Computed properties of CaHfSb2S2 (P4mm)

CaHfSb2S2 was modelled from SrHfSb2Te2 (P4mm; itself made from LaSbTe by substitution) by replacing Te by S, then replacing Sr by Ca.

How was it computed?
We optimised the atoms and lattice with plane-wave r2SCAN in VASP, keeping the symmetry. For comparison we relaxed it with PBE (VASP) and the machine-learned potential PET-MAD-S 1.6.

Computing times, on virtual CPUs of a shared server
Method | k-points | One run
r2SCAN (VASP) | 8×8×4 | 2.7 min on 1 CPU
PBE (VASP) | 8×8×4 | 1.7 min on 1 CPU
PET-MAD-S 1.6 | n/a | under 1 s on 1 CPU
One run is the wall time to compute the 6-atom cell from scratch, at fixed geometry with those k-points, plus any analysis of its bands, orbitals and charges, which differs between methods.

A machine-learned potential finds that this structure, once disturbed, distorts and gains at least 33 meV per atom. The formation energy's elemental references include the S8 molecule.

Where are the atoms?
The crystal is tetragonal (P4mm). Its primitive cell in extended XYZ format, in Å:
6
Lattice="4.0251 0 0 0 4.0251 0 0 0 8.6008" pbc="T T T"
Ca 0 0 5.849
Sb 0 2.013 0.188
Sb 2.013 0 0.188
S 0 0 3.144
S 2.013 2.013 5.178
Hf 2.013 2.013 2.654

What does the calculation predict?
Method | Formation energy (eV/atom) | Volume per atom (Å³)
r2SCAN | −1.126 | 23.22
PBE | −0.960 | 23.54
PET-MAD-S 1.6 | −1.141 | 23.04

It has no band gap in r2SCAN.

What is known of its stability?
At 0 K, PET-MAD-S 1.6 finds it unstable, with imaginary vibration at the zone centre (down to 73i cm⁻¹).